Relaxed structures: Sn4Ge2Se3Te3

Hydrostatic pressure was applied to Sn4Ge2Se3Te3. The atoms and the lattice relaxed at each pressure.

Sn4Ge2Se3Te3 (P2/m), unstable to distortion according to a learned potential, relaxed in PBEsol (GPAW):
{"group": "P2/m", "cell": {"a": 7.327, "b": 4.233, "c": 10.414, "beta": 90.07}, "sites": [["Ge", "1c", 0, 0, 0.5], ["Ge", "1h", 0.5, 0.5, 0.5], ["Se", "1e", 0.5, 0.5, 0], ["Se", "2n", 0.166, 0.5, 0.348], ["Sn", "2m", 0.334, 0, 0.1745], ["Sn", "2n", 0.1673, 0.5, 0.8254], ["Te", "1a", 0, 0, 0], ["Te", "2m", 0.3329, 0, 0.6499]]}

Sn4Ge2Se3Te3 (P2/m), unstable to distortion according to a learned potential, relaxed in rVV10 (VASP):
{"group": "P2/m", "cell": {"a": 7.572, "b": 4.375, "c": 10.748, "beta": 90.04}, "sites": [["Ge", "1c", 0, 0, 0.5], ["Ge", "1h", 0.5, 0.5, 0.5], ["Se", "1e", 0.5, 0.5, 0], ["Se", "2n", 0.166, 0.5, 0.3451], ["Sn", "2m", 0.3341, 0, 0.1732], ["Sn", "2n", 0.167, 0.5, 0.8263], ["Te", "1a", 0, 0, 0], ["Te", "2m", 0.3328, 0, 0.6515]]}

Sn4Ge2Se3Te3 (P2/m), unstable to distortion according to a learned potential, relaxed in LDA (CP2K):
{"group": "P2/m", "cell": {"a": 7.293, "b": 4.214, "c": 10.354, "beta": 90.09}, "sites": [["Ge", "1c", 0, 0, 0.5], ["Ge", "1h", 0.5, 0.5, 0.5], ["Se", "1e", 0.5, 0.5, 0], ["Se", "2n", 0.1659, 0.5, 0.347], ["Sn", "2m", 0.3339, 0, 0.1741], ["Sn", "2n", 0.1671, 0.5, 0.826], ["Te", "1a", 0, 0, 0], ["Te", "2m", 0.3328, 0, 0.6512]]}

Sn4Ge2Se3Te3 (P2/m), at 2 GPa, relaxed in r2SCAN (VASP):
{"group": "P2/m", "cell": {"a": 7.336, "b": 4.238, "c": 10.429, "beta": 90.05}, "sites": [["Ge", "1c", 0, 0, 0.5], ["Ge", "1h", 0.5, 0.5, 0.5], ["Se", "1e", 0.5, 0.5, 0], ["Se", "2n", 0.1659, 0.5, 0.3467], ["Sn", "2m", 0.334, 0, 0.1743], ["Sn", "2n", 0.167, 0.5, 0.8254], ["Te", "1a", 0, 0, 0], ["Te", "2m", 0.3328, 0, 0.6506]]}

Sn4Ge2Se3Te3 (P2/m), at 2 GPa, relaxed in PBEsol (GPAW) (doubtful: the k-mesh, or the interpolation on it, may be too coarse):
{"group": "P2/m", "cell": {"a": 7.244, "b": 4.147, "c": 10.375, "beta": 90.26}, "sites": [["Ge", "1c", 0, 0, 0.5], ["Ge", "1h", 0.5, 0.5, 0.5], ["Se", "1e", 0.5, 0.5, 0], ["Se", "2n", 0.1663, 0.5, 0.3484], ["Sn", "2m", 0.3341, 0, 0.1746], ["Sn", "2n", 0.1669, 0.5, 0.8253], ["Te", "1a", 0, 0, 0], ["Te", "2m", 0.3327, 0, 0.65]]}

Sn4Ge2Se3Te3 (P2/m), at 2 GPa, relaxed in rVV10 (VASP):
{"group": "P2/m", "cell": {"a": 7.471, "b": 4.316, "c": 10.61, "beta": 90.05}, "sites": [["Ge", "1c", 0, 0, 0.5], ["Ge", "1h", 0.5, 0.5, 0.5], ["Se", "1e", 0.5, 0.5, 0], ["Se", "2n", 0.166, 0.5, 0.3456], ["Sn", "2m", 0.3341, 0, 0.1735], ["Sn", "2n", 0.1673, 0.5, 0.8262], ["Te", "1a", 0, 0, 0], ["Te", "2m", 0.3328, 0, 0.6513]]}

Sn4Ge2Se3Te3 (P2/m), at 2 GPa, relaxed in LDA (CP2K) (doubtful: the k-mesh, or the interpolation on it, may be too coarse):
{"group": "P2/m", "cell": {"a": 7.215, "b": 4.154, "c": 10.263, "beta": 90.17}, "sites": [["Ge", "1c", 0, 0, 0.5], ["Ge", "1h", 0.5, 0.5, 0.5], ["Se", "1e", 0.5, 0.5, 0], ["Se", "2n", 0.166, 0.5, 0.3473], ["Sn", "2m", 0.334, 0, 0.1741], ["Sn", "2n", 0.1669, 0.5, 0.8258], ["Te", "1a", 0, 0, 0], ["Te", "2m", 0.3327, 0, 0.6511]]}

Sn4Ge2Se3Te3 (P2/m), at 4 GPa, relaxed in r2SCAN (VASP):
{"group": "P2/m", "cell": {"a": 7.257, "b": 4.194, "c": 10.32, "beta": 90.06}, "sites": [["Ge", "1c", 0, 0, 0.5], ["Ge", "1h", 0.5, 0.5, 0.5], ["Se", "1e", 0.5, 0.5, 0], ["Se", "2n", 0.1659, 0.5, 0.347], ["Sn", "2m", 0.3341, 0, 0.1744], ["Sn", "2n", 0.167, 0.5, 0.8253], ["Te", "1a", 0, 0, 0], ["Te", "2m", 0.3328, 0, 0.6505]]}

Sn4Ge2Se3Te3 (P2/m), at 4 GPa, relaxed in rVV10 (VASP):
{"group": "P2/m", "cell": {"a": 7.384, "b": 4.266, "c": 10.492, "beta": 90.06}, "sites": [["Ge", "1c", 0, 0, 0.5], ["Ge", "1h", 0.5, 0.5, 0.5], ["Se", "1e", 0.5, 0.5, 0], ["Se", "2n", 0.166, 0.5, 0.3459], ["Sn", "2m", 0.3341, 0, 0.1737], ["Sn", "2n", 0.1673, 0.5, 0.8261], ["Te", "1a", 0, 0, 0], ["Te", "2m", 0.3328, 0, 0.6512]]}

Sn4Ge2Se3Te3 (P2/m), at 8 GPa, relaxed in r2SCAN (VASP) (doubtful: the k-mesh, or the interpolation on it, may be too coarse):
{"group": "P2/m", "cell": {"a": 7.13, "b": 4.078, "c": 10.22, "beta": 90.31}, "sites": [["Ge", "1c", 0, 0, 0.5], ["Ge", "1h", 0.5, 0.5, 0.5], ["Se", "1e", 0.5, 0.5, 0], ["Se", "2n", 0.166, 0.5, 0.3476], ["Sn", "2m", 0.3341, 0, 0.1747], ["Sn", "2n", 0.1671, 0.5, 0.8252], ["Te", "1a", 0, 0, 0], ["Te", "2m", 0.3327, 0, 0.6503]]}

Sn4Ge2Se3Te3 (P2/m), at 8 GPa, relaxed in PBEsol (GPAW) (doubtful: the k-mesh, or the interpolation on it, may be too coarse):
{"group": "P2/m", "cell": {"a": 7.045, "b": 4.026, "c": 10.137, "beta": 90.36}, "sites": [["Ge", "1c", 0, 0, 0.5], ["Ge", "1h", 0.5, 0.5, 0.5], ["Se", "1e", 0.5, 0.5, 0], ["Se", "2n", 0.1662, 0.5, 0.3491], ["Sn", "2m", 0.334, 0, 0.175], ["Sn", "2n", 0.167, 0.5, 0.825], ["Te", "1a", 0, 0, 0], ["Te", "2m", 0.3328, 0, 0.6497]]}

Sn4Ge2Se3Te3 (P2/m), at 8 GPa, relaxed in rVV10 (VASP) (doubtful: the k-mesh, or the interpolation on it, may be too coarse):
{"group": "P2/m", "cell": {"a": 7.246, "b": 4.147, "c": 10.37, "beta": 90.29}, "sites": [["Ge", "1c", 0, 0, 0.5], ["Ge", "1h", 0.5, 0.5, 0.5], ["Se", "1e", 0.5, 0.5, 0], ["Se", "2n", 0.1661, 0.5, 0.3465], ["Sn", "2m", 0.3342, 0, 0.174], ["Sn", "2n", 0.1672, 0.5, 0.8259], ["Te", "1a", 0, 0, 0], ["Te", "2m", 0.3327, 0, 0.651]]}

Sn4Ge2Se3Te3 (P2/m), at 8 GPa, relaxed in LDA (CP2K) (doubtful: the k-mesh, or the interpolation on it, may be too coarse):
{"group": "P2/m", "cell": {"a": 7.026, "b": 4.019, "c": 10.06, "beta": 90.35}, "sites": [["Ge", "1c", 0, 0, 0.5], ["Ge", "1h", 0.5, 0.5, 0.5], ["Se", "1e", 0.5, 0.5, 0], ["Se", "2n", 0.166, 0.5, 0.3479], ["Sn", "2m", 0.3339, 0, 0.1746], ["Sn", "2n", 0.1671, 0.5, 0.8256], ["Te", "1a", 0, 0, 0], ["Te", "2m", 0.3327, 0, 0.651]]}
